Co2Cr3NiO8 (R-3m)

The starting structure is that of Mn2Cr3FeO8 (R-3m), with Mn replaced by Co, and Fe replaced by Ni.

VASP relaxed the atoms and the lattice in PBE+U, with PBE PAW potentials (O, Cr_pv, Co, Ni_pv), a 520 eV cutoff, Gaussian smearing of 0.05 eV, U = 3.7 eV on Cr d, U = 3.32 eV on Co d, U = 6.2 eV on Ni d and 5×5×5 k-points along the computed cell's own vectors. r2SCAN was run once at that geometry, with no U, from the same starting spins. Its potential for Cr has the 3p shell in the core. The spins are collinear and spin–orbit coupling is left out, so no moment has an orbital part. An atom's moment is the part within a sphere round it, so the atoms' moments needn't add up to the cell's. In a test, such moments on V to Ni lay typically 0.2 to 0.4 μB from measured ordered moments. In a test, a search of spin orders like the one below ended with antiparallel spins for three in four known antiferromagnets, and with parallel ones for seven in eight ferromagnets.

Computing times, on virtual CPUs of a shared Intel Xeon server
Method | k-points | Work | Runs | Total CPU time
PBE+U (VASP) | 5×5×5 | 1 cell of 14 atoms, relaxed | 18 | 3.9 h
r2SCAN (VASP) | 5×5×5 | 1 cell of 14 atoms, fixed geometry | 1 | 28 min
A total includes any relaxation, mostly from another method's geometry, and further runs for band edges, spin states, other properties or references, whose cells and meshes can differ.

In a metal, r2SCAN tends to overstate moments. The PBE+U formation energy is against the pure elements, each relaxed by the same method but with no U on Cr, Co or Ni. It includes the fitted corrections of Wang et al. (2021) that the Materials Project uses: −0.687 eV for each O, −1.999 eV for each Cr, −1.638 eV for each Co and −2.541 eV for each Ni. In a test on known compounds, such values lay typically 0.05 eV per atom from measured enthalpies, and over 0.18 in one case of ten. It doesn't show whether the crystal is stable against other compounds.

Property | Method and value
Net spin moment of the 14-atom cell | PBE+U gives 4.00 μB, r2SCAN gives 3.99 μB
Formation energy | PBE+U gives −1.894 eV/atom
Volume | PBE+U gives 10.64 Å³ per atom

In PBE+U the state given has antiparallel spins that don't cancel, and no gap or one of under 0.1 eV. Its spins started with sizes of 4 μB on Cr, 4 μB on Co and 3 μB on Ni. The crystal was first relaxed from a start with parallel spins, and two other patterns of signs were then tried at that geometry. The lower lay 34 meV per atom of Co, Cr or Ni below the first state, so it was relaxed in its turn and is the one given. The first had parallel spins, with a net moment of 16.00 μB for this cell. An order that wasn't tried may lie lower. The relaxation kept the symmetry of the atoms and their starting spins. Any distortions of under 0.02 Å were then averaged out.

The crystal is trigonal (R-3m). Its 14-atom cell in fractional coordinates:
a, b, c = 5.93, 5.93, 5.93 Å; α, β, γ = 60.45°, 60.45°, 60.45°
O 0.2399 0.2399 0.2399
O 0.7601 0.7601 0.7601
O 0.7789 0.2441 0.2441
O 0.2441 0.7789 0.2441
O 0.2441 0.2441 0.7789
O 0.2211 0.7559 0.7559
O 0.7559 0.2211 0.7559
O 0.7559 0.7559 0.2211
Cr 0.5 0 0
Cr 0 0.5 0
Cr 0 0 0.5
Co 0.6228 0.6228 0.6228
Co 0.3772 0.3772 0.3772
Ni 0 0 0

Spin moments in μB, in the same order of atoms:
PBE+U: −0.08 −0.08 −0.11 −0.11 −0.11 −0.11 −0.11 −0.11 2.88 2.88 2.88 −2.75 −2.75 1.66
r2SCAN: −0.07 −0.07 −0.07 −0.07 −0.07 −0.07 −0.07 −0.07 2.80 2.80 2.80 −2.70 −2.70 1.47